Relaxed structures: Ta3VO10

The amount of N in Ta3VO10 was varied, by putting it in place of one O atom (site 2 of 6) in cells of 28 and 14 atoms. In each cell the atoms and the lattice relaxed.

Ta3VO10 (Amm2), relaxed in PBEsol (VASP):
{"group": "Amm2", "cell": {"a": 7.01, "b": 7.033, "c": 9.287}, "sites": [["O", "2a", 0, 0, 0.9938], ["O", "2b", 0.5, 0, 0.5142], ["O", "4c", 0.2168, 0, 0.3161], ["O", "4c", 0.2865, 0, 0.795], ["O", "4d", 0, 0.2214, 0.6827], ["O", "4e", 0.5, 0.226, 0.2019], ["Ta", "2a", 0, 0, 0.2016], ["Ta", "2a", 0, 0, 0.7913], ["Ta", "2b", 0.5, 0, 0.3058], ["V", "2b", 0.5, 0, 0.702]]}

N substituting for O (site 2 of 6) in Ta3VO10 (Amm2), 5% N, spin-polarized, relaxed in PBEsol (VASP):
28
Lattice="0 0 7.0574 -4.753 7.123 -3.5287 -4.5768 -7.0072 3.5287" pbc="T T T"
O -6.551 1.617 0
O -1.947 2.083 0
O -4.538 3.642 0
V -2.749 3.564 0
Ta -6.415 3.665 0
O -2.92 0.08 1.578
O -2.481 -3.493 1.828
O -7.653 -0.198 1.95
O -2.838 3.599 1.95
O -4.627 -6.87 3.529
O -6.351 -2.027 3.529
N -1.991 -1.515 3.529
Ta -6.688 -0.014 3.529
Ta -2.896 0.193 3.529
O -4.822 0.259 3.529
O -1.707 1.64 3.529
O -6.971 1.928 3.529
O -7.653 -0.198 5.108
O -2.838 3.599 5.108
O -2.481 -3.493 5.229
O -2.92 0.08 5.48
V -2.749 -3.536 7.057
Ta -6.434 -3.392 7.057
O -4.448 -3.415 7.057
O -1.891 -1.925 7.057
O -6.263 -1.43 7.057
Ta -7.46 0.032 7.057
Ta -1.919 -0.035 7.057

N substituting for O (site 2 of 6) in Ta3VO10 (Amm2), 10% N, spin-polarized, relaxed in PBEsol (VASP):
14
Lattice="4.7026 -0.0173 3.5356 4.7026 -0.0173 -3.5356 -0.0263 7.1574 0" pbc="T T T"
O 6.807 3.625 -1.86
O 6.408 7.004 -1.59
Ta 1.774 0.103 0
O 9.255 0.179 0
O 2.808 1.631 0
O 7.19 1.905 0
V 6.635 3.484 0
O 4.888 3.559 0
Ta 2.967 3.653 0
O 7.608 5.063 0
N 2.799 5.618 0
Ta 7.395 6.933 0
O 6.408 7.004 1.59
O 6.807 3.625 1.86

N substituting for O (site 2 of 6) in Ta3VO10 (Amm2), 10% N, spin-polarized, relaxed in r2SCAN (GPAW):
14
Lattice="4.6766 0.0172 3.5121 4.6766 0.0172 -3.5121 0.0265 7.1793 0" pbc="T T T"
O 6.681 3.737 -1.886
O 6.453 7.081 -1.57
Ta 1.805 0.13 0
O 9.229 0.219 0
O 2.796 1.673 0
O 7.21 2.013 0
O 4.839 3.516 0
V 6.585 3.526 0
Ta 2.918 3.699 0
O 7.647 5.086 0
N 2.96 5.709 0
Ta 7.445 6.931 0
O 6.453 7.081 1.57
O 6.681 3.737 1.886
